Crystal record: TaNbMo4 (P-3m1)

The starting structure is a calculated one from the Alexandria database (agm003739605).

Structure relaxed by r2SCAN in our DFT code. Relaxed separately: PBEsol (our DFT code).

Computing times, on virtual CPUs of a shared AMD EPYC server
Method | k-points | One run
r2SCAN (our DFT code) | 10×10×7 | 33 s on 1 CPU
PBEsol (our DFT code) | 10×10×7 | 22 s on 1 CPU
rSCAN (GPAW) | 10×10×7 | not given
HSE06 (our DFT code) | 8×8×6 | 46 s on 4 CPUs
One run is the wall time to compute the 6-atom cell from scratch, at fixed geometry with those k-points, plus any analysis of its bands, orbitals and charges, which differs between methods.

The plasma energy is the unscreened one, from the bands' slopes on the Fermi surface, which was sampled on a fine grid of its own, and not on the k-mesh. It is not the plasmon's energy, which is shifted by transitions between bands. Among metals that have been measured, Drude fits to optical data mostly come within 10% of such values for simple and noble metals. They are up to about 40% lower for transition metals and their compounds, and lower still for strongly correlated ones. The mean over directions is a root mean square. Spin-orbit coupling can matter with Ta: in tests on metals with 5d elements, it lowered the plasma energy by 5% typically and 17% at most. The resistivity is only the part that phonons cause in a perfect, ordered crystal, by the Boltzmann equation with harmonic phonons and no thermal expansion. In tests, half of 74 compounds measured 1.1 to 2 times r2SCAN's value, or 1.2 to 2.1 times PBEsol's, in part from their defects. A quarter measured more, carbides often several times as much, and a few about a third less than was computed. Spin-orbit coupling is left out, and can matter with Ta: in tests with Ta, W, Re, Ir and Pt, leaving it out put the resistivity 4 to 36% low. The mean over directions is the inverse of the mean conductivity, and is near a polycrystal's value.

The crystal is trigonal, P-3m1 (No. 164), with a = 4.503 Å, c = 5.573 Å. Its sites are Nb 1b (0, 0, 1/2); Mo 2d (1/3, 2/3, 0.170), 2d (2/3, 1/3, 0.329); Ta 1a (0, 0, 0).

At 0 K, r2SCAN finds no imaginary vibration in a supercell of 108 atoms.

Property | r2SCAN | PBEsol
Formation energy (eV/atom) | −0.102 | −0.101
Volume per atom (Å³) | 16.31 | 15.98
Resistivity from phonons at 300 K (mean over directions), in μΩ cm | 4.85 | 4.52
Drude plasma energy (mean over directions), in eV | 7.56 | 7.80

It has no band gap in r2SCAN. It has none in HSE06 either.